Monoclinic NaMg4LaP4 from first principles

This crystal was derived from NaMg4LaBi4 (P2/m; itself made from CaMg2Bi2 by substitution) by replacing Bi by P.

How was it computed?
We optimised the atoms and lattice with plane-wave PBEsol in VASP, keeping the symmetry. We then ran the hybrid HSE06@PBE (GPAW) on the result. For comparison we relaxed it with the machine-learned potential PET-OMat-S+D3(BJ).

Computing times, on virtual CPUs of a shared server
Method | k-points | One run
PBEsol (VASP) | 3×5×3 | not given
r2SCAN (VASP) | 3×5×3 | not given
HSE06@PBE (GPAW) | 2×3×2 | 2.1 min on 2 CPUs
PET-OMat-S+D3(BJ) | n/a | under 1 s on 1 CPU
One run is the wall time to compute the 10-atom cell from scratch, at fixed geometry with those k-points, plus any analysis of its bands, orbitals and charges, which differs between methods.

The formation energy's elemental references include orthorhombic P.

What does the calculation predict?
Property | Method and value
Band gap (eV) | PBEsol gives 0.92, HSE06@PBE gives 1.63
Formation energy (eV/atom) | PBEsol gives −0.849, PET-OMat-S+D3(BJ) gives −0.873
Volume per atom (Å³) | PBEsol gives 21.87, PET-OMat-S+D3(BJ) gives 21.50
Bulk modulus (GPa) | PBEsol gives 58, PET-OMat-S+D3(BJ) gives 58
Harmonic-mean electron mass (m_e) | PBEsol gives 0.422
Harmonic-mean hole mass (m_e) | PBEsol gives 0.36

In PBEsol the gap is direct; the valence edge is mainly P p. Local-orbital BLYP+D3 in the program SIESTA disagrees on the formation energy, giving −1.130 eV/atom.

What is known of its stability?
At 0 K, PBEsol finds no imaginary vibration at the zone centre.

Where are the atoms?
The crystal is monoclinic, P2/m (No. 10), with a = 6.984 Å, b = 4.264 Å, c = 7.343 Å, β = 90.5°. Its sites are Na 1f (0, 1/2, 1/2); Mg 2n (0.372, 1/2, 0.172), 2m (0.641, 0, 0.341); La 1a (0, 0, 0); P 2m (0.262, 0, 0.325), 2n (0.752, 1/2, 0.163).